Relaxed structures: NdRh2Ge2

Films of NdRh2Ge2 with (100) faces were cut to different thicknesses. Each has the bulk's composition, and bare surfaces. The in-plane lattice was held at the bulk's, and all atoms relaxed.

NdRh2Ge2 (I4/mmm), spin-polarized, relaxed in PBEsol:
{"group": "I4/mmm", "cell": {"a": 4.111, "c": 10.486}, "sites": [["Ge", "4e", 0, 0, 0.375], ["Nd", "2a", 0, 0, 0], ["Rh", "4d", 0, 0.5, 0.25]]}

The (100) surface of NdRh2Ge2 (I4/mmm), 4.1 Å film, spin-polarized, relaxed in PBEsol:
10
Lattice="10.4857 0 0 0 4.1112 0 0 0 15.0556" pbc="T T F"
Ge 1.376 2.056 6.238
Ge 9.11 2.056 6.238
Rh 2.514 0 6.67
Rh 7.971 0 6.67
Nd 5.243 2.056 6.917
Nd 0 0 8.138
Rh 2.729 2.056 8.386
Rh 7.757 2.056 8.386
Ge 3.867 0 8.818
Ge 6.619 0 8.818

The (100) surface of NdRh2Ge2 (I4/mmm), 6.2 Å film, spin-polarized, relaxed in PBEsol:
15
Lattice="10.4857 0 0 0 4.1112 0 0 0 17.1112" pbc="T T F"
Ge 1.345 2.056 6.419
Ge 9.141 2.056 6.419
Nd 5.243 2.056 6.538
Rh 2.55 0 6.639
Rh 7.936 0 6.639
Nd 0 0 8.556
Ge 3.96 0 8.556
Ge 6.525 0 8.556
Rh 2.661 2.056 8.556
Rh 7.825 2.056 8.556
Rh 2.55 0 10.472
Rh 7.936 0 10.472
Nd 5.243 2.056 10.573
Ge 1.345 2.056 10.692
Ge 9.141 2.056 10.692

The (100) surface of NdRh2Ge2 (I4/mmm), 8.2 Å film, spin-polarized, relaxed in PBEsol:
20
Lattice="10.4857 0 0 0 4.1112 0 0 0 19.1668" pbc="T T F"
Ge 1.464 2.056 6.361
Ge 9.022 2.056 6.361
Nd 5.243 2.056 6.564
Rh 2.668 0 6.654
Rh 7.818 0 6.654
Nd 0 0 8.279
Rh 2.686 2.056 8.559
Rh 7.8 2.056 8.559
Ge 3.976 0 8.668
Ge 6.51 0 8.668
Ge 1.267 2.056 10.499
Ge 9.219 2.056 10.499
Rh 2.557 0 10.608
Rh 7.929 0 10.608
Nd 5.243 2.056 10.888
Rh 2.575 2.056 12.513
Rh 7.911 2.056 12.513
Nd 0 0 12.603
Ge 3.779 0 12.806
Ge 6.707 0 12.806
